Crystal record: Fe3CoNi (Fmm2)

The starting structure is that of Fe (Im-3m), with 1/5 of the Fe replaced by Co and 1/5 of the Fe replaced by Ni in one ordered arrangement.

How was it computed?
We optimised the atoms and lattice with plane-wave PBEsol in VASP, keeping the symmetry. For comparison we relaxed it with the machine-learned potential PET-OMat-S.

Computing times, on virtual CPUs of a shared server
Method | k-points | One run
PBEsol (VASP) | 17×17×17 | 4.3 min on 16 CPUs
PET-OMat-S | n/a | under 1 s on 1 CPU
One run is the wall time to compute the 5-atom cell from scratch, at fixed geometry with those k-points, plus any analysis of its bands, orbitals and charges, which differs between methods.

The density of states is a broadened average over interpolated bands, and can be 20% or more from the value at the Fermi level itself. The spins were started parallel, and another order may lie lower.

Where are the atoms?
The crystal is orthorhombic (Fmm2). Its primitive cell in extended XYZ format, in Å:
5
Lattice="-1.9639 0 1.4199 -1.9639 0 -1.4199 0 -9.775 1.4199" pbc="T T T"
Fe -1.964 -0.004 1.42
Fe -1.964 -5.872 0
Fe -1.964 -3.896 1.42
Co -1.964 -7.833 1.42
Ni -1.964 -1.946 0

What does the calculation predict?
Property | Method and value
Formation energy (eV/atom) | PBEsol gives 0.019, PET-OMat-S gives −0.005
Spin moment per atom (μB) | PBEsol gives 1.97
Volume per atom (Å³) | PBEsol gives 10.90, PET-OMat-S gives 11.39
Bulk modulus (GPa) | PET-OMat-S gives 170
Density of states at E_F (states/eV per atom) | PBEsol gives 0.89

It has no band gap in PBEsol, and the states at the Fermi level are mainly Fe d, Ni d and Co d. In Quantum ESPRESSO, PBEsol gives a density of states at E_F of 0.80 states/eV per atom.

What is known of its stability?
At 0 K, PET-OMat-S finds it unstable, with imaginary vibration in a supercell of 80 atoms (down to 49i cm⁻¹).